Computed properties of Cu5Al (F-43m)

This crystal was built from Cu5Sn (F-43m) by replacing Sn by Al.

Method
r2SCAN: meta-GGA DFT (our DFT code), gave the structure
HSE06: hybrid DFT (our DFT code), relaxed for itself

Computing times, on virtual CPUs of a shared AMD EPYC server
Method | k-points | One run
r2SCAN (our DFT code) | 9×9×9 | 27 s on 1 CPU
r2SCAN+SOC (our DFT code) | 9×9×9 | 65 s on 1 CPU
MS-B86bl (VASP) | 9×9×9 | not given
HSE06 (our DFT code) | 7×7×7 | 40 s on 4 CPUs
One run is the wall time to compute the 6-atom cell from scratch, at fixed geometry with those k-points, plus any analysis of its bands, orbitals and charges, which differs between methods.

A machine-learned potential finds that this structure, once disturbed, distorts and gains at least 146 meV per atom. The plasma energy is the unscreened one, from the bands' slopes on the Fermi surface, which was sampled on a fine grid of its own, and not on the k-mesh. It is not the plasmon's energy, which is shifted by transitions between bands. Among metals that have been measured, Drude fits to optical data mostly come within 10% of such values for simple and noble metals. They are up to about 40% lower for transition metals and their compounds, and lower still for strongly correlated ones. The product ρλ of resistivity and mean free path follows from the Fermi surface alone, which was sampled on a fine grid of its own, and not on the k-mesh. It assumes one mean free path λ for all electrons, and gives neither ρ nor λ by itself. The smaller it is, the less resistivity a thin film's or wire's surfaces add. As a guide to real films it is rough: among metals that have been measured, fits to resistivity against thickness match it for some, and are larger for most, at times tenfold. HSE06 tends to make a metal's bands too wide and its moments too large, so a GGA is often nearer to measurement.

Properties
Property | Method and value
Formation energy (eV/atom) | r2SCAN gives 0.019, HSE06 gives 0.027
Volume per atom (Å³) | r2SCAN gives 12.47, HSE06 gives 13.02
Drude plasma energy (mean over directions), in eV | r2SCAN gives 7.82
Resistivity times mean free path, ρλ (mean over directions), in 10⁻¹⁶ Ω m² | r2SCAN gives 7.37

It has no band gap in r2SCAN. It has none in HSE06 either.

Stability
At 0 K, PBEsol in our DFT code finds it unstable, with imaginary vibration at the zone centre (down to 25i cm⁻¹).

Structure
The crystal is cubic (F-43m). Its primitive cell in POSCAR format:
Cu5Al
1.0
0 3.3448 3.3448
3.3448 0 3.3448
3.3448 3.3448 0
Cu Al
5 1
Direct
0 0 0
0.625 0.625 0.625
0.1249 0.625 0.625
0.625 0.625 0.1249
0.625 0.1249 0.625
0.25 0.25 0.25